Relaxed structures: BaWO4

In BaWO4, every O atom was replaced by S or Se. Each began in the structure of BaWO4, and the atoms and the lattice relaxed within its symmetry.

BaWO4 (I41/amd), relaxed in vdW-DF3-opt1 (Quantum ESPRESSO):
{"group": "I4_1/amd", "origin": 2, "cell": {"a": 8.0, "c": 7.15}, "sites": [["Ba", "4b", 0, 0.25, 0.375], ["O", "16h", 0, 0.0731, 0.7208], ["W", "4a", 0, 0.25, 0.875]]}

BaWO4 (I41/amd), relaxed in LDA (GPAW):
{"group": "I4_1/amd", "origin": 2, "cell": {"a": 7.888, "c": 7.033}, "sites": [["Ba", "4b", 0, 0.25, 0.375], ["O", "16h", 0, 0.0738, 0.7212], ["W", "4a", 0, 0.25, 0.875]]}

BaWS4 (I41/amd), relaxed in PBEsol (our DFT code):
{"group": "I4_1/amd", "origin": 2, "cell": {"a": 9.75, "c": 7.848}, "sites": [["Ba", "4a", 0, 0.25, 0.875], ["S", "16h", 0, 0.0699, 0.2088], ["W", "4b", 0, 0.25, 0.375]]}

BaWS4 (I41/amd), relaxed in vdW-DF3-opt1 (Quantum ESPRESSO):
{"group": "I4_1/amd", "origin": 2, "cell": {"a": 9.715, "c": 7.904}, "sites": [["Ba", "4a", 0, 0.25, 0.875], ["S", "16h", 0, 0.0685, 0.2098], ["W", "4b", 0, 0.25, 0.375]]}

BaWS4 (I41/amd), relaxed in LDA (GPAW):
{"group": "I4_1/amd", "origin": 2, "cell": {"a": 9.606, "c": 7.787}, "sites": [["Ba", "4a", 0, 0.25, 0.875], ["S", "16h", 0, 0.0684, 0.2091], ["W", "4b", 0, 0.25, 0.375]]}

BaWS4 (I41/amd), relaxed in HSE06 (our DFT code):
{"group": "I4_1/amd", "origin": 2, "cell": {"a": 9.936, "c": 7.946}, "sites": [["Ba", "4a", 0, 0.25, 0.875], ["S", "16h", 0, 0.0736, 0.2113], ["W", "4b", 0, 0.25, 0.375]]}

BaWSe4 (I41/amd), relaxed in r2SCAN (our DFT code):
{"group": "I4_1/amd", "origin": 2, "cell": {"a": 10.321, "c": 8.236}, "sites": [["Ba", "4a", 0, 0.25, 0.875], ["Se", "16h", 0, 0.0692, 0.2092], ["W", "4b", 0, 0.25, 0.375]]}

BaWSe4 (I41/amd), relaxed in PBEsol (our DFT code):
{"group": "I4_1/amd", "origin": 2, "cell": {"a": 10.187, "c": 8.082}, "sites": [["Ba", "4a", 0, 0.25, 0.875], ["Se", "16h", 0, 0.067, 0.2063], ["W", "4b", 0, 0.25, 0.375]]}

BaWSe4 (I41/amd), relaxed in HSE06 (our DFT code):
{"group": "I4_1/amd", "origin": 2, "cell": {"a": 10.405, "c": 8.188}, "sites": [["Ba", "4a", 0, 0.25, 0.875], ["Se", "16h", 0, 0.0712, 0.2086], ["W", "4b", 0, 0.25, 0.375]]}
